Cubic Ti3Mo5 from first principles

Ti3Mo5 was modelled from V3Mo5 (Im-3m) by replacing V by Ti.

Method
Structure relaxed by r2SCAN in our DFT code. Relaxed separately: PBEsol (our DFT code) and the machine-learned potential PET-OMat-S.

Computing times, on virtual CPUs of a shared AMD EPYC server
Method | k-points | One run
r2SCAN (our DFT code) | 9×9×9 | 29 s on 1 CPU
PBEsol (our DFT code) | 9×9×9 | 16 s on 1 CPU
r2SCAN+SOC (VASP) | 9×9×9 | not given
HSE06 (our DFT code) | 7×7×7 | 39 s on 6 CPUs
PET-OMat-S | n/a | under 1 s on 1 CPU
One run is the wall time to compute the 8-atom cell from scratch, at fixed geometry with those k-points, plus any analysis of its bands, orbitals and charges, which differs between methods.

The resistivity is only the part that phonons cause in a perfect, ordered crystal, by the Boltzmann equation with harmonic phonons and no thermal expansion. In tests, half of 74 compounds measured 1.1 to 2 times r2SCAN's value, or 1.2 to 2.1 times PBEsol's, in part from their defects. A quarter measured more, carbides often several times as much, and a few about a third less than was computed. With a mean free path under about 3 nm a real metal's resistivity begins to saturate. That is left out, and may be why PBEsol puts titanium's and vanadium's about 25% high. Vanadium's is 60% high in r2SCAN, which makes its coupling too strong.

Properties
Formation energy (eV/atom): r2SCAN gives −0.067, PBEsol gives −0.093, PET-OMat-S gives −0.073
Volume per atom (Å³): r2SCAN gives 15.59, PBEsol gives 15.23, PET-OMat-S gives 15.74
Resistivity from phonons at 300 K (mean over directions), in μΩ cm: r2SCAN gives 23.67, PBEsol gives 17.49
Bulk modulus (GPa): PBEsol gives 210, PET-OMat-S gives 186

It has no band gap in r2SCAN, and the states at the Fermi level are mainly Mo d and Ti d. It has none in HSE06 either.

Stability
At 0 K, r2SCAN finds no imaginary vibration in a supercell of 64 atoms.

Structure
data_Ti3Mo5
_symmetry_space_group_name_H-M 'Im-3m'
_symmetry_Int_Tables_number 229
_cell_length_a 6.295
_cell_length_b 6.295
_cell_length_c 6.295
_cell_angle_alpha 90
_cell_angle_beta 90
_cell_angle_gamma 90
loop_
_atom_site_label
_atom_site_fract_x
_atom_site_fract_y
_atom_site_fract_z
Ti1 0 0 0.5
Mo1 0 0 0
Mo2 0.25 0.25 0.25